Relaxed structures: ScInAl2N4

Biaxial strain was applied to ScInAl2N4 in the (001) plane. Positive strain is tensile. The atoms and the rest of the lattice relaxed, so that the only stress is the imposed one.

ScInAl2N4 (I-4), relaxed in PBE (VASP):
{"group": "I-4", "cell": {"a": 4.726, "c": 9.149}, "sites": [["Al", "2a", 0, 0, 0], ["Al", "2c", 0, 0.5, 0.25], ["In", "2b", 0, 0, 0.5], ["N", "8g", 0.2078, 0.2423, 0.1286], ["Sc", "2d", 0, 0.5, 0.75]]}

ScInAl2N4 (I-4), -1% biaxial strain in the (001) plane, relaxed in PBE (VASP):
{"group": "I-4", "cell": {"a": 4.679, "c": 9.27}, "sites": [["Al", "2a", 0, 0, 0], ["Al", "2c", 0, 0.5, 0.25], ["In", "2b", 0, 0, 0.5], ["N", "8g", 0.2077, 0.2422, 0.1285], ["Sc", "2d", 0, 0.5, 0.75]]}

ScInAl2N4 (I-4), -1% biaxial strain in the (001) plane, relaxed in LDA (CP2K):
{"group": "I-4", "cell": {"a": 4.604, "c": 9.11}, "sites": [["Al", "2a", 0, 0, 0], ["Al", "2c", 0, 0.5, 0.25], ["In", "2b", 0, 0, 0.5], ["N", "8g", 0.2083, 0.2421, 0.1285], ["Sc", "2d", 0, 0.5, 0.75]]}

ScInAl2N4 (I-4), +1% biaxial strain in the (001) plane, relaxed in PBE (VASP):
{"group": "I-4", "cell": {"a": 4.773, "c": 9.021}, "sites": [["Al", "2a", 0, 0, 0], ["Al", "2c", 0, 0.5, 0.25], ["In", "2b", 0, 0, 0.5], ["N", "8g", 0.208, 0.2424, 0.1288], ["Sc", "2d", 0, 0.5, 0.75]]}

ScInAl2N4 (I-4), +1% biaxial strain in the (001) plane, relaxed in LDA (CP2K):
{"group": "I-4", "cell": {"a": 4.697, "c": 8.858}, "sites": [["Al", "2a", 0, 0, 0], ["Al", "2c", 0, 0.5, 0.25], ["In", "2b", 0, 0, 0.5], ["N", "8g", 0.2088, 0.2424, 0.1289], ["Sc", "2d", 0, 0.5, 0.75]]}

ScInAl2N4 (I-4), +2% biaxial strain in the (001) plane, relaxed in PBE (VASP):
{"group": "I-4", "cell": {"a": 4.82, "c": 8.887}, "sites": [["Al", "2a", 0, 0, 0], ["Al", "2c", 0, 0.5, 0.25], ["In", "2b", 0, 0, 0.5], ["N", "8g", 0.2082, 0.2426, 0.129], ["Sc", "2d", 0, 0.5, 0.75]]}

ScInAl2N4 (I-4), +2% biaxial strain in the (001) plane, relaxed in LDA (CP2K):
{"group": "I-4", "cell": {"a": 4.743, "c": 8.721}, "sites": [["Al", "2a", 0, 0, 0], ["Al", "2c", 0, 0.5, 0.25], ["In", "2b", 0, 0, 0.5], ["N", "8g", 0.209, 0.2426, 0.1291], ["Sc", "2d", 0, 0.5, 0.75]]}

ScInAl2N4 (I-4), +2% biaxial strain in the (001) plane, other dimensions held, relaxed in PBE (VASP):
{"group": "I-4", "cell": {"a": 4.82, "c": 9.149}, "sites": [["Al", "2a", 0, 0, 0], ["Al", "2c", 0, 0.5, 0.25], ["In", "2b", 0, 0, 0.5], ["N", "8g", 0.2082, 0.2421, 0.1289], ["Sc", "2d", 0, 0.5, 0.75]]}

ScInAl2N4 (I-4), +2% biaxial strain in the (001) plane, other dimensions held, relaxed in LDA (CP2K):
{"group": "I-4", "cell": {"a": 4.743, "c": 8.987}, "sites": [["Al", "2a", 0, 0, 0], ["Al", "2c", 0, 0.5, 0.25], ["In", "2b", 0, 0, 0.5], ["N", "8g", 0.2093, 0.2422, 0.1289], ["Sc", "2d", 0, 0.5, 0.75]]}
